Relaxed structures: AlB4N4P

Shear strain was applied to AlB4N4P between [11-20] and [1-100]. The strain is the decrease of the right angle between them, in hundredths of a radian. Indices refer to the conventional cell of the ordered crystal (R3m). Only the atoms relaxed in the strained cells.

AlB4N4P (R3m), relaxed in r2SCAN:
{"group": "R3m", "cell": {"a": 2.816, "c": 34.662}, "sites": [["Al", "3a", 0, 0, 0.1968], ["B", "3a", 0, 0, 0.0091], ["B", "3a", 0, 0, 0.4016], ["B", "3a", 0, 0, 0.5957], ["B", "3a", 0, 0, 0.7942], ["N", "3a", 0, 0, 0.1423], ["N", "3a", 0, 0, 0.3571], ["N", "3a", 0, 0, 0.5509], ["N", "3a", 0, 0, 0.7497], ["P", "3a", 0, 0, 0.9525]]}

AlB4N4P (R3m), relaxed in PBEsol:
{"group": "R3m", "cell": {"a": 2.799, "c": 34.773}, "sites": [["Al", "3a", 0, 0, 0.8036], ["B", "3a", 0, 0, 0.2059], ["B", "3a", 0, 0, 0.4048], ["B", "3a", 0, 0, 0.5982], ["B", "3a", 0, 0, 0.9904], ["N", "3a", 0, 0, 0.2504], ["N", "3a", 0, 0, 0.4488], ["N", "3a", 0, 0, 0.6428], ["N", "3a", 0, 0, 0.8582], ["P", "3a", 0, 0, 0.0469]]}

AlB4N4P (R3m), relaxed in HISS:
{"group": "R3m", "cell": {"a": 2.792, "c": 34.434}, "sites": [["Al", "3a", 0, 0, 0.1968], ["B", "3a", 0, 0, 0.0093], ["B", "3a", 0, 0, 0.4017], ["B", "3a", 0, 0, 0.5957], ["B", "3a", 0, 0, 0.7942], ["N", "3a", 0, 0, 0.1422], ["N", "3a", 0, 0, 0.3571], ["N", "3a", 0, 0, 0.5509], ["N", "3a", 0, 0, 0.7496], ["P", "3a", 0, 0, 0.9525]]}

AlB4N4P (R3m), relaxed in HSE06:
{"group": "R3m", "cell": {"a": 2.804, "c": 34.581}, "sites": [["Al", "3a", 0, 0, 0.1968], ["B", "3a", 0, 0, 0.0093], ["B", "3a", 0, 0, 0.4017], ["B", "3a", 0, 0, 0.5957], ["B", "3a", 0, 0, 0.7942], ["N", "3a", 0, 0, 0.1421], ["N", "3a", 0, 0, 0.3571], ["N", "3a", 0, 0, 0.551], ["N", "3a", 0, 0, 0.7496], ["P", "3a", 0, 0, 0.9526]]}

AlB4N4P (R3m), +1.2% shear strain between [11-20] and [1-100], relaxed in r2SCAN:
10
Lattice="1.4226 2.4471 0 1.3933 -2.4302 0 -1.4031 0.8044 -11.553" pbc="T T T"
P 1.419 0.821 -9.909
B 0.007 1.626 -9.092
N 0.011 1.626 -7.54
Al -0.008 0 -6.822
N -0.009 -0.001 -4.932
B 1.416 0.821 -4.421
N 1.408 0.821 -2.878
B 1.409 -0.804 -2.367
N 1.403 -0.804 -0.824
B 0.009 0.001 -0.316

AlB4N4P (R3m), +1.2% shear strain between [11-20] and [1-100], relaxed in PBEsol:
10
Lattice="1.414 2.4322 0 1.3849 -2.4154 0 -1.3946 0.7996 -11.591" pbc="T T T"
P 1.41 0.816 -9.96
B 0.004 1.616 -9.107
N 0.011 1.616 -7.576
Al -0.008 0 -6.827
N -0.005 -0.001 -4.932
B 1.408 0.816 -4.431
N 1.401 0.816 -2.884
B 1.399 -0.799 -2.38
N 1.395 -0.8 -0.831
B 0.006 0 -0.334

AlB4N4P (R3m), +1.2% shear strain between [11-20] and [1-100], relaxed in HISS:
10
Lattice="1.4106 2.4265 0 1.3816 -2.4097 0 -1.3913 0.7977 -11.4787" pbc="T T T"
P 1.405 0.815 -9.844
B 0.008 1.612 -9.033
N 0.012 1.612 -7.492
Al -0.006 0 -6.777
N -0.007 -0.001 -4.896
B 1.403 0.814 -4.393
N 1.397 0.814 -2.857
B 1.396 -0.797 -2.354
N 1.39 -0.798 -0.818
B 0.006 0.001 -0.32

AlB4N4P (R3m), +1.2% shear strain between [11-20] and [1-100], relaxed in HSE06:
10
Lattice="1.4164 2.4365 0 1.3873 -2.4197 0 -1.397 0.8009 -11.5276" pbc="T T T"
P 1.411 0.818 -9.889
B 0.008 1.619 -9.072
N 0.012 1.619 -7.526
Al -0.006 0 -6.805
N -0.007 -0.001 -4.914
B 1.409 0.818 -4.41
N 1.402 0.817 -2.869
B 1.402 -0.801 -2.363
N 1.396 -0.801 -0.822
B 0.006 0 -0.322

AlB4N4P (R3m), +2.4% shear strain between [11-20] and [1-100], relaxed in r2SCAN:
10
Lattice="1.4372 2.4556 0 1.3787 -2.4218 0 -1.3982 0.796 -11.553" pbc="T T T"
P 1.429 0.83 -9.909
B 0.015 1.626 -9.091
N 0.022 1.625 -7.54
Al -0.015 0 -6.821
N -0.019 -0.004 -4.932
B 1.424 0.83 -4.421
N 1.407 0.828 -2.879
B 1.411 -0.794 -2.367
N 1.397 -0.796 -0.824
B 0.017 0.003 -0.316

AlB4N4P (R3m), +2.4% shear strain between [11-20] and [1-100], relaxed in PBEsol:
10
Lattice="1.4285 2.4406 0 1.3703 -2.4071 0 -1.3897 0.7912 -11.591" pbc="T T T"
P 1.42 0.825 -9.961
B 0.011 1.617 -9.106
N 0.022 1.616 -7.576
Al -0.015 0 -6.827
N -0.01 -0.003 -4.932
B 1.416 0.825 -4.431
N 1.403 0.823 -2.884
B 1.399 -0.79 -2.38
N 1.389 -0.791 -0.832
B 0.012 0.002 -0.334

AlB4N4P (R3m), +2.4% shear strain between [11-20] and [1-100], relaxed in HISS:
10
Lattice="1.4251 2.4349 0 1.3671 -2.4013 0 -1.3864 0.7893 -11.4787" pbc="T T T"
P 1.414 0.823 -9.844
B 0.016 1.612 -9.033
N 0.024 1.612 -7.492
Al -0.013 0 -6.777
N -0.013 -0.003 -4.897
B 1.411 0.823 -4.393
N 1.398 0.821 -2.857
B 1.396 -0.788 -2.354
N 1.385 -0.789 -0.818
B 0.012 0.002 -0.32

AlB4N4P (R3m), +2.4% shear strain between [11-20] and [1-100], relaxed in HSE06:
10
Lattice="1.431 2.4449 0 1.3727 -2.4113 0 -1.3921 0.7925 -11.5276" pbc="T T T"
P 1.421 0.827 -9.889
B 0.016 1.619 -9.071
N 0.023 1.618 -7.526
Al -0.013 0 -6.805
N -0.014 -0.003 -4.915
B 1.417 0.826 -4.41
N 1.403 0.825 -2.869
B 1.402 -0.791 -2.363
N 1.39 -0.793 -0.822
B 0.013 0.002 -0.322

AlB4N4P (R3m), +3.6% shear strain between [11-20] and [1-100], relaxed in r2SCAN:
10
Lattice="1.4519 2.464 0 1.3641 -2.4133 0 -1.3933 0.7876 -11.553" pbc="T T T"
P 1.439 0.84 -9.909
B 0.024 1.627 -9.091
N 0.033 1.624 -7.54
Al -0.022 -0.001 -6.821
N -0.029 -0.009 -4.933
B 1.432 0.839 -4.421
N 1.406 0.834 -2.879
B 1.412 -0.783 -2.366
N 1.391 -0.788 -0.825
B 0.026 0.007 -0.316

AlB4N4P (R3m), +3.6% shear strain between [11-20] and [1-100], relaxed in PBEsol:
10
Lattice="1.443 2.449 0 1.3558 -2.3987 0 -1.3849 0.7828 -11.591" pbc="T T T"
P 1.43 0.834 -9.961
B 0.017 1.618 -9.106
N 0.032 1.616 -7.576
Al -0.023 0 -6.827
N -0.016 -0.006 -4.933
B 1.424 0.833 -4.431
N 1.404 0.83 -2.884
B 1.4 -0.78 -2.38
N 1.384 -0.783 -0.832
B 0.019 0.004 -0.333

AlB4N4P (R3m), +3.6% shear strain between [11-20] and [1-100], relaxed in HISS:
10
Lattice="1.4396 2.4432 0 1.3526 -2.393 0 -1.3816 0.7809 -11.4787" pbc="T T T"
P 1.424 0.832 -9.844
B 0.025 1.613 -9.033
N 0.035 1.611 -7.492
Al -0.02 -0.001 -6.778
N -0.021 -0.006 -4.897
B 1.418 0.832 -4.393
N 1.399 0.828 -2.858
B 1.396 -0.777 -2.354
N 1.379 -0.781 -0.818
B 0.018 0.005 -0.32

AlB4N4P (R3m), +3.6% shear strain between [11-20] and [1-100], relaxed in HSE06:
10
Lattice="1.4456 2.4533 0 1.3581 -2.4028 0 -1.3873 0.7841 -11.5276" pbc="T T T"
P 1.431 0.836 -9.89
B 0.024 1.62 -9.071
N 0.035 1.617 -7.526
Al -0.02 -0.001 -6.804
N -0.022 -0.007 -4.915
B 1.424 0.835 -4.409
N 1.404 0.831 -2.87
B 1.402 -0.78 -2.363
N 1.385 -0.784 -0.823
B 0.02 0.005 -0.322
